Relaxed structures: HfTaGa

In HfTaGa, every Ga atom was replaced by Zn or Ge. Each began in the structure of HfTaGa, and the atoms and the lattice relaxed within its symmetry.

HfTaGa (Fmmm), relaxed in PBEsol (our DFT code):
{"group": "Fmmm", "cell": {"a": 5.145, "b": 8.957, "c": 9.18}, "sites": [["Ga", "8f", 0.25, 0.25, 0.25], ["Hf", "8h", 0, 0.157, 0], ["Ta", "8i", 0, 0, 0.3493]]}

HfTaGa (Fmmm), relaxed in LDA (GPAW):
{"group": "Fmmm", "cell": {"a": 5.126, "b": 8.878, "c": 9.112}, "sites": [["Ga", "8f", 0.25, 0.25, 0.25], ["Hf", "8h", 0, 0.1567, 0], ["Ta", "8i", 0, 0, 0.3499]]}

HfTaGa (Fmmm), relaxed in mBEEF (VASP):
{"group": "Fmmm", "cell": {"a": 5.135, "b": 8.93, "c": 9.17}, "sites": [["Ga", "8f", 0.25, 0.25, 0.25], ["Hf", "8h", 0, 0.1568, 0], ["Ta", "8i", 0, 0, 0.3508]]}

HfTaGa (Fmmm), relaxed in r2SCAN+SOC (our DFT code):
{"group": "Fmmm", "cell": {"a": 5.166, "b": 9.019, "c": 9.234}, "sites": [["Ga", "8f", 0.25, 0.25, 0.25], ["Hf", "8h", 0, 0.157, 0], ["Ta", "8i", 0, 0, 0.3487]]}

HfTaGa (Fmmm), relaxed in HSE06 (our DFT code):
{"group": "Fmmm", "cell": {"a": 5.177, "b": 9.045, "c": 9.271}, "sites": [["Ga", "8f", 0.25, 0.25, 0.25], ["Hf", "8h", 0, 0.157, 0], ["Ta", "8i", 0, 0, 0.3491]]}

HfTaZn (Fmmm), relaxed in PBEsol (our DFT code):
{"group": "Fmmm", "cell": {"a": 4.897, "b": 9.196, "c": 9.228}, "sites": [["Hf", "8h", 0, 0.1531, 0], ["Ta", "8i", 0, 0, 0.3481], ["Zn", "8f", 0.25, 0.25, 0.25]]}

HfTaZn (Fmmm), relaxed in HSE06 (our DFT code):
{"group": "Fmmm", "cell": {"a": 4.974, "b": 9.307, "c": 9.328}, "sites": [["Hf", "8h", 0, 0.1522, 0], ["Ta", "8i", 0, 0, 0.3485], ["Zn", "8f", 0.25, 0.25, 0.25]]}

HfTaGe (Fmmm), relaxed in PBEsol (our DFT code):
{"group": "Fmmm", "cell": {"a": 5.247, "b": 8.808, "c": 9.077}, "sites": [["Ge", "8f", 0.25, 0.25, 0.25], ["Hf", "8h", 0, 0.1604, 0], ["Ta", "8i", 0, 0, 0.3474]]}

HfTaGe (Fmmm), relaxed in LDA (GPAW):
{"group": "Fmmm", "cell": {"a": 5.215, "b": 8.732, "c": 9.007}, "sites": [["Ge", "8f", 0.25, 0.25, 0.25], ["Hf", "8h", 0, 0.1601, 0], ["Ta", "8i", 0, 0, 0.3477]]}

HfTaGe (Fmmm), relaxed in mBEEF (VASP):
{"group": "Fmmm", "cell": {"a": 5.236, "b": 8.753, "c": 9.04}, "sites": [["Ge", "8f", 0.25, 0.25, 0.25], ["Hf", "8h", 0, 0.1605, 0], ["Ta", "8i", 0, 0, 0.3486]]}

HfTaGe (Fmmm), relaxed in r2SCAN+SOC (our DFT code):
{"group": "Fmmm", "cell": {"a": 5.273, "b": 8.867, "c": 9.121}, "sites": [["Ge", "8f", 0.25, 0.25, 0.25], ["Hf", "8h", 0, 0.1604, 0], ["Ta", "8i", 0, 0, 0.3472]]}

HfTaGe (Fmmm), relaxed in HSE06 (our DFT code):
{"group": "Fmmm", "cell": {"a": 5.271, "b": 8.881, "c": 9.137}, "sites": [["Ge", "8f", 0.25, 0.25, 0.25], ["Hf", "8h", 0, 0.1603, 0], ["Ta", "8i", 0, 0, 0.3469]]}
